Relaxed structures: HfTiAu2

A uniaxial stress strained HfTiAu2 along [100]. Positive strain is tensile. Indices refer to the conventional cell of the ordered crystal (C2/m). The atoms and the rest of the lattice relaxed, so that the only stress is the imposed one.

HfTiAu2 (C2/m), +1.2% uniaxial strain along [100], spin-polarized, relaxed in r2SCAN:
{"group": "C2/m", "cell": {"a": 9.478, "b": 6.217, "c": 6.831, "beta": 133.63}, "sites": [["Au", "8j", 0.0346, 0.2623, 0.3167], ["Hf", "4i", 0.2368, 0.5, 0.2043], ["Ti", "4i", 0.2139, 0, 0.1914]]}

HfTiAu2 (C2/m), +1.2% uniaxial strain along [100], spin-polarized, relaxed in PBEsol:
{"group": "C2/m", "cell": {"a": 9.154, "b": 6.435, "c": 6.636, "beta": 133.36}, "sites": [["Au", "8j", 0.2177, 0.2237, 0.6884], ["Hf", "4i", 0.0308, 0.5, 0.7856], ["Ti", "4i", 0.0083, 0, 0.8011]]}

HfTiAu2 (C2/m), +2.4% uniaxial strain along [100], spin-polarized, relaxed in r2SCAN:
{"group": "C2/m", "cell": {"a": 9.59, "b": 6.184, "c": 6.866, "beta": 134.04}, "sites": [["Au", "8j", 0.0343, 0.261, 0.3161], ["Hf", "4i", 0.2361, 0.5, 0.2038], ["Ti", "4i", 0.2142, 0, 0.1915]]}

HfTiAu2 (C2/m), +2.4% uniaxial strain along [100], spin-polarized, relaxed in PBEsol:
{"group": "C2/m", "cell": {"a": 9.262, "b": 6.328, "c": 6.697, "beta": 133.58}, "sites": [["Au", "8j", 0.2172, 0.2288, 0.6862], ["Hf", "4i", 0.0313, 0.5, 0.7904], ["Ti", "4i", 0.0127, 0, 0.8035]]}

HfTiAu2 (C2/m), +3.6% uniaxial strain along [100], spin-polarized, relaxed in r2SCAN:
{"group": "C2/m", "cell": {"a": 9.702, "b": 6.156, "c": 6.9, "beta": 134.45}, "sites": [["Au", "8j", 0.0338, 0.26, 0.3152], ["Hf", "4i", 0.2357, 0.5, 0.2034], ["Ti", "4i", 0.2143, 0, 0.1919]]}

HfTiAu2 (C2/m), +3.6% uniaxial strain along [100], spin-polarized, relaxed in PBEsol:
{"group": "C2/m", "cell": {"a": 9.371, "b": 6.164, "c": 6.778, "beta": 133.63}, "sites": [["Au", "8j", 0.2166, 0.237, 0.6834], ["Hf", "4i", 0.0331, 0.5, 0.7986], ["Ti", "4i", 0.0174, 0, 0.8059]]}

HfTiAu2 (C2/m), +3.6% uniaxial strain along [100], other dimensions held, spin-polarized, relaxed in r2SCAN:
{"group": "C2/m", "cell": {"a": 9.703, "b": 6.259, "c": 6.912, "beta": 134.27}, "sites": [["Au", "8j", 0.0336, 0.2619, 0.3145], ["Hf", "4i", 0.2377, 0.5, 0.2072], ["Ti", "4i", 0.2151, 0, 0.1929]]}

HfTiAu2 (C2/m), +3.6% uniaxial strain along [100], other dimensions held, spin-polarized, relaxed in PBEsol (doubtful: it relaxed to a cell whose proportions differ from the given one's by over 8%):
{"group": "C2/m", "cell": {"a": 9.371, "b": 6.535, "c": 6.689, "beta": 134.11}, "sites": [["Au", "8j", 0.218, 0.2226, 0.6922], ["Hf", "4i", 0.0242, 0.5, 0.7779], ["Ti", "4i", 0.0083, 0, 0.8002]]}
